Relaxed structures: In2GaAlO6

In In2GaAlO6, one Al atom in 4 was replaced by Zn, Sn or Hg. All runs used one cell of 40 atoms, in which the atoms and the lattice relaxed.

Sn substituting for Al in In2GaAlO6 (R3), 1 in 4, relaxed in PBE (VASP):
{"group": "R3", "cell": {"a": 10.661, "c": 14.002}, "sites": [["Al", "9b", 0.1676, 0.3354, 0.981], ["Ga", "3a", 0, 0, 0.1462], ["Ga", "9b", 0.0013, 0.5018, 0.1433], ["In", "3a", 0, 0, 0.3624], ["In", "3a", 0, 0, 0.8732], ["In", "9b", 0.0068, 0.5014, 0.8637], ["In", "9b", 0.1706, 0.8277, 0.6966], ["O", "9b", 0.0262, 0.3565, 0.5836], ["O", "9b", 0.0277, 0.845, 0.5779], ["O", "9b", 0.0314, 0.6776, 0.0761], ["O", "9b", 0.0345, 0.1768, 0.0774], ["O", "9b", 0.1413, 0.6671, 0.5812], ["O", "9b", 0.1479, 0.469, 0.079], ["O", "9b", 0.158, 0.0136, 0.7498], ["O", "9b", 0.1635, 0.1365, 0.2469], ["Sn", "3a", 0, 0, 0.6482]]}
